Relaxed structures: Ag7Al

In Ag7Al, every Al atom was replaced by Ga or In. Each began in the structure of Ag7Al, and the atoms and the lattice relaxed within its symmetry.

Ag7Al (Pmmm), relaxed in PBEsol (VASP):
{"group": "Pmmm", "cell": {"a": 2.92, "b": 5.737, "c": 7.861}, "sites": [["Ag", "1a", 0, 0, 0], ["Ag", "1c", 0, 0, 0.5], ["Ag", "1e", 0, 0.5, 0], ["Ag", "4v", 0.5, 0.2544, 0.2557], ["Al", "1g", 0, 0.5, 0.5]]}

Ag7Al (Pmmm), relaxed in vdW-DF3-opt2 (Quantum ESPRESSO):
{"group": "Pmmm", "cell": {"a": 2.953, "b": 5.797, "c": 7.939}, "sites": [["Ag", "1a", 0, 0, 0], ["Ag", "1c", 0, 0, 0.5], ["Ag", "1e", 0, 0.5, 0], ["Ag", "4v", 0.5, 0.2546, 0.256], ["Al", "1g", 0, 0.5, 0.5]]}

Ag7Al (Pmmm), relaxed in LAK (VASP):
{"group": "Pmmm", "cell": {"a": 3.005, "b": 5.98, "c": 8.354}, "sites": [["Ag", "1a", 0, 0, 0], ["Ag", "1c", 0, 0, 0.5], ["Ag", "1e", 0, 0.5, 0], ["Ag", "4v", 0.5, 0.2541, 0.2566], ["Al", "1g", 0, 0.5, 0.5]]}

Ag7Ga (Pmmm), relaxed in PBEsol (VASP):
{"group": "Pmmm", "cell": {"a": 2.903, "b": 5.717, "c": 7.971}, "sites": [["Ag", "1a", 0, 0, 0], ["Ag", "1c", 0, 0, 0.5], ["Ag", "1e", 0, 0.5, 0], ["Ag", "4v", 0.5, 0.2522, 0.2532], ["Ga", "1g", 0, 0.5, 0.5]]}

Ag7In (Pmmm), relaxed in PBEsol (VASP):
{"group": "Pmmm", "cell": {"a": 2.99, "b": 5.801, "c": 7.962}, "sites": [["Ag", "1a", 0, 0, 0], ["Ag", "1c", 0, 0, 0.5], ["Ag", "1e", 0, 0.5, 0], ["Ag", "4v", 0.5, 0.2466, 0.2449], ["In", "1g", 0, 0.5, 0.5]]}

Ag7In (Pmmm), relaxed in vdW-DF3-opt2 (Quantum ESPRESSO):
{"group": "Pmmm", "cell": {"a": 3.021, "b": 5.86, "c": 8.058}, "sites": [["Ag", "1a", 0, 0, 0], ["Ag", "1c", 0, 0, 0.5], ["Ag", "1e", 0, 0.5, 0], ["Ag", "4v", 0.5, 0.2465, 0.2449], ["In", "1g", 0, 0.5, 0.5]]}

Ag7In (Pmmm), relaxed in LAK (VASP):
{"group": "Pmmm", "cell": {"a": 3.115, "b": 6.109, "c": 8.393}, "sites": [["Ag", "1a", 0, 0, 0], ["Ag", "1c", 0, 0, 0.5], ["Ag", "1e", 0, 0.5, 0], ["Ag", "4v", 0.5, 0.2454, 0.2444], ["In", "1g", 0, 0.5, 0.5]]}

Ag7In (Pmmm), held on the lattice of Ag7Al, relaxed in r2SCAN (VASP):
{"group": "Pmmm", "cell": {"a": 2.946, "b": 5.805, "c": 7.963}, "sites": [["Ag", "1a", 0, 0, 0], ["Ag", "1c", 0, 0, 0.5], ["Ag", "1e", 0, 0.5, 0], ["Ag", "4v", 0.5, 0.2469, 0.2454], ["In", "1g", 0, 0.5, 0.5]]}

Ag7In (Pmmm), held on the lattice of Ag7Al, relaxed in PBEsol (VASP):
{"group": "Pmmm", "cell": {"a": 2.92, "b": 5.737, "c": 7.861}, "sites": [["Ag", "1a", 0, 0, 0], ["Ag", "1c", 0, 0, 0.5], ["Ag", "1e", 0, 0.5, 0], ["Ag", "4v", 0.5, 0.247, 0.2455], ["In", "1g", 0, 0.5, 0.5]]}
